Relaxed structures: YbVO4

In YbVO4, one Yb atom in 6 was replaced by Ti, Sr or Hf. All runs used one cell of 36 atoms, in which the atoms and the lattice relaxed.

YbVO4 (I41/amd), spin-polarized, relaxed in PBEsol (VASP):
{"group": "I4_1/amd", "origin": 2, "cell": {"a": 6.995, "c": 6.171}, "sites": [["O", "16h", 0, 0.0627, 0.6975], ["V", "4a", 0, 0.25, 0.875], ["Yb", "4b", 0, 0.25, 0.375]]}

YbVO4 (I41/amd), spin-polarized, relaxed in r2SCAN (our DFT code) (doubtful):
{"group": "I4_1/amd", "origin": 2, "cell": {"a": 7.056, "c": 6.227}, "sites": [["O", "16h", 0, 0.064, 0.7], ["V", "4a", 0, 0.25, 0.875], ["Yb", "4b", 0, 0.25, 0.375]]}

Ti substituting for Yb in YbVO4 (I41/amd), 1 in 6, spin-polarized, relaxed in PBEsol (VASP):
{"group": "I-4m2", "cell": {"a": 6.938, "c": 18.389}, "sites": [["O", "8i", 0, 0.183, 0.5998], ["O", "8i", 0, 0.1869, 0.2771], ["O", "8i", 0, 0.1883, 0.9407], ["O", "8i", 0, 0.3037, 0.4742], ["O", "8i", 0, 0.3119, 0.1433], ["O", "8i", 0, 0.3129, 0.8099], ["Ti", "2b", 0, 0, 0.5], ["V", "2a", 0, 0, 0], ["V", "2d", 0, 0.5, 0.75], ["V", "4e", 0, 0, 0.3376], ["V", "4f", 0, 0.5, 0.0831], ["Yb", "2c", 0, 0.5, 0.25], ["Yb", "4e", 0, 0, 0.1679], ["Yb", "4f", 0, 0.5, 0.5819]]}

Sr substituting for Yb in YbVO4 (I41/amd), 1 in 6, spin-polarized, relaxed in PBEsol (VASP):
{"group": "I-4m2", "cell": {"a": 7.077, "c": 18.664}, "sites": [["O", "8i", 0, 0.1857, 0.941], ["O", "8i", 0, 0.1874, 0.271], ["O", "8i", 0, 0.1945, 0.6169], ["O", "8i", 0, 0.3123, 0.1426], ["O", "8i", 0, 0.3127, 0.8083], ["O", "8i", 0, 0.3247, 0.4775], ["Sr", "2b", 0, 0, 0.5], ["V", "2a", 0, 0, 0], ["V", "2d", 0, 0.5, 0.75], ["V", "4e", 0, 0, 0.3292], ["V", "4f", 0, 0.5, 0.0837], ["Yb", "2c", 0, 0.5, 0.25], ["Yb", "4e", 0, 0, 0.1654], ["Yb", "4f", 0, 0.5, 0.5833]]}

Hf substituting for Yb in YbVO4 (I41/amd), 1 in 6, spin-polarized, relaxed in PBEsol (VASP):
{"group": "I-4m2", "cell": {"a": 6.946, "c": 18.493}, "sites": [["Hf", "2b", 0, 0, 0.5], ["O", "8i", 0, 0.1828, 0.6012], ["O", "8i", 0, 0.1873, 0.2755], ["O", "8i", 0, 0.1886, 0.9408], ["O", "8i", 0, 0.3037, 0.475], ["O", "8i", 0, 0.3127, 0.8099], ["O", "8i", 0, 0.3128, 0.1429], ["V", "2a", 0, 0, 0], ["V", "2d", 0, 0.5, 0.75], ["V", "4e", 0, 0, 0.3353], ["V", "4f", 0, 0.5, 0.0833], ["Yb", "2c", 0, 0.5, 0.25], ["Yb", "4e", 0, 0, 0.1671], ["Yb", "4f", 0, 0.5, 0.5835]]}
